Relaxed structures: Au2PbP2

In Au2PbP2, every Pb atom was replaced by Si or Ge. Each began in the structure of Au2PbP2, and the atoms and the lattice relaxed within its symmetry.

Au2PbP2 (Cmcm), relaxed in PBE:
{"group": "Cmcm", "cell": {"a": 3.306, "b": 11.542, "c": 11.344}, "sites": [["Au", "4a", 0, 0, 0], ["Au", "4c", 0, 0.2224, 0.75], ["P", "8f", 0, 0.2011, 0.5437], ["Pb", "4c", 0, 0.476, 0.75]]}

Au2SiP2 (Cmcm), unstable to distortion according to a learned potential, relaxed in PBE:
{"group": "Cmcm", "cell": {"a": 3.152, "b": 11.291, "c": 11.209}, "sites": [["Au", "4a", 0, 0, 0], ["Au", "4c", 0, 0.2374, 0.75], ["P", "8f", 0, 0.202, 0.5455], ["Si", "4c", 0, 0.4631, 0.75]]}

Au2SiP2 (Cmcm), unstable to distortion according to a learned potential, relaxed in r2SCAN:
{"group": "Cmcm", "cell": {"a": 3.141, "b": 11.242, "c": 11.134}, "sites": [["Au", "4a", 0, 0, 0], ["Au", "4c", 0, 0.2371, 0.75], ["P", "8f", 0, 0.202, 0.5451], ["Si", "4c", 0, 0.4607, 0.75]]}

Au2GeP2 (Cmcm), unstable to distortion according to a learned potential, relaxed in r2SCAN:
{"group": "Cmcm", "cell": {"a": 3.158, "b": 11.274, "c": 11.164}, "sites": [["Au", "4a", 0, 0, 0], ["Au", "4c", 0, 0.2314, 0.75], ["Ge", "4c", 0, 0.4653, 0.75], ["P", "8f", 0, 0.2017, 0.5446]]}

Au2GeP2 (Cmcm), held on the lattice of Au2PbP2, relaxed in PBE:
{"group": "Cmcm", "cell": {"a": 3.306, "b": 11.541, "c": 11.344}, "sites": [["Au", "4a", 0, 0, 0], ["Au", "4c", 0, 0.23, 0.75], ["Ge", "4c", 0, 0.4623, 0.75], ["P", "8f", 0, 0.2015, 0.5441]]}

Au2GeP2 (Cmcm), held on the lattice of Au2PbP2, relaxed in r2SCAN:
{"group": "Cmcm", "cell": {"a": 3.28, "b": 11.458, "c": 11.257}, "sites": [["Au", "4a", 0, 0, 0], ["Au", "4c", 0, 0.2307, 0.75], ["Ge", "4c", 0, 0.4602, 0.75], ["P", "8f", 0, 0.2016, 0.5439]]}
